Relaxed structures: LiCl

The crystal structure of LiCl was changed from rocksalt to wurtzite, zinc blende or CsCl type. The composition was held, and the atoms and the lattice relaxed within each structure's symmetry.

LiCl (F-43m), relaxed in PBE (GPAW):
{"group": "F-43m", "cell": {"a": 5.522}, "sites": [["Cl", "4d", 0.25, 0.25, 0.75], ["Li", "4a", 0, 0, 0]]}

LiCl (Pm-3m), unstable to distortion according to a learned potential, relaxed in PBE (GPAW):
{"group": "Pm-3m", "cell": {"a": 3.271}, "sites": [["Cl", "1b", 0.5, 0.5, 0.5], ["Li", "1a", 0, 0, 0]]}
